Ba2TaNbO6 (Pmma)

This crystal was built from BaNbO3 (Pm-3m) by making a 2 + 2 superlattice of Nb and Ta (110) planes.

How was it computed?
r2SCAN: meta-GGA DFT (VASP), gave the structure
MACE-MPA-0: machine-learned potential, relaxed for itself
BEEF-vdW: plane-wave DFT (VASP), relaxed for itself

Computing times, on virtual CPUs of a shared AMD EPYC server
Method | k-points | One run
r2SCAN (VASP) | 9×6×3 | not given
BEEF-vdW (VASP) | 9×6×3 | not given
rSCAN (VASP) | 9×6×3 | not given
MACE-MPA-0 | n/a | under 1 s on 1 CPU
PBEsol+DMFT (w2dynamics) | 8×6×4 | 21 min on 8 CPUs
One run is the wall time to compute the 20-atom cell from scratch, at fixed geometry with those k-points, plus any analysis of its bands, orbitals and charges, which differs between methods. DMFT's k-points and times are for primitive cells, which can have fewer atoms, and one run covers its bands and all the iterations of its loop.

BEEF-vdW is a GGA with nonlocal correlation for dispersion forces, fitted with surface chemistry in mind. The density of states is a broadened average over interpolated bands, and can be 20% or more from the value at the Fermi level itself.

What does the calculation predict?
Method | Formation energy (eV/atom) | Volume per atom (Å³) | Bulk modulus (GPa) | Density of states within 0.4 eV of E_F (states/eV per atom)
r2SCAN | −3.181 | 13.78 | n/a | 0.24
MACE-MPA-0 | −2.964 | 14.25 | 158 | n/a
BEEF-vdW | −2.941 | 14.15 | n/a | 0.26

It has no band gap in r2SCAN, and the states at the Fermi level are mainly Nb d and Ta d. Dynamical mean-field theory (PBEsol+DMFT in w2dynamics; U = 3.1 eV and J = 0.48 eV on Nb d; a static U of 8 eV on O p) describes the paramagnet at 600 K. Such results depend on U and J, and some true Mott insulators stay metals. The paramagnet is a Fermi liquid. It has a mass enhancement of 1.2 and no large unscreened d moment.

What is known of its stability?
At 0 K, MACE-MPA-0 finds no imaginary vibration in a supercell of 80 atoms.

Where are the atoms?
The crystal is orthorhombic (Pmma). Its primitive cell in POSCAR format:
Ba2TaNbO6
1.0
4.1045 0 0
0 5.7948 0
0 0 11.5901
O Ta Nb Ba
12 2 2 4
Direct
0.5 0.25 0.125
0.5 0.25 0.625
0.5 0.7537 0.372
0.5 0.7463 0.878
0.5 0.75 0.125
0.5 0.75 0.625
0.5 0.2463 0.372
0.5 0.2537 0.878
0 0.5 0.0016
0 0.5 0.499
0 0 0.2484
0 0 0.751
0.5 0.5 0.9996
0.5 0 0.2504
0.5 0.5 0.5009
0.5 0 0.7491
0 0 0.9969
0 0 0.503
0 0.5 0.2531
0 0.5 0.747